Tetragonal SnWTe8 from first principles

SnWTe8 was derived from HfWTe8 (P422; itself made from TaTe4 by substitution) by replacing Hf by Sn.

Method
PBE: plane-wave DFT (VASP), gave the structure
PET-OMat-S: machine-learned potential, relaxed for itself

Computing times, on virtual CPUs of a shared server
Method | k-points | One run
PBE (VASP) | 5×5×5 | 2.9 min on 2 CPUs
r2SCAN (VASP) | 5×5×5 | 6.3 min on 2 CPUs
HSE06 (VASP) | 3×3×3 | 8.4 min on 4 CPUs
PET-OMat-S | n/a | under 1 s on 1 CPU
One run is the wall time to compute the 10-atom cell from scratch, at fixed geometry with those k-points, plus any analysis of its bands, orbitals and charges, which differs between methods.

A machine-learned potential finds that this structure, once disturbed, distorts and gains at least 25 meV per atom.

Properties
Method | Formation energy (eV/atom) | Volume per atom (Å³) | Bulk modulus (GPa) | Highest TO phonon at Γ (cm⁻¹)
PBE | 0.048 | 35.26 | n/a | n/a
PET-OMat-S | 0.046 | 34.51 | 16 | 159

It has no band gap in PBE.

Stability
At 0 K, local-orbital PBE in the program CP2K finds almost no stiffness against one strain. In PBE it is unstable against its elements.

Structure
data_SnWTe8
_symmetry_space_group_name_H-M 'P422'
_symmetry_Int_Tables_number 89
_cell_length_a 6.606
_cell_length_b 6.606
_cell_length_c 8.081
_cell_angle_alpha 90
_cell_angle_beta 90
_cell_angle_gamma 90
loop_
_atom_site_label
_atom_site_fract_x
_atom_site_fract_y
_atom_site_fract_z
Te1 0.1311 0.32 0.289
Sn1 0 0 0
W1 0 0 0.5

Sn has 8 Te at 3.27 Å.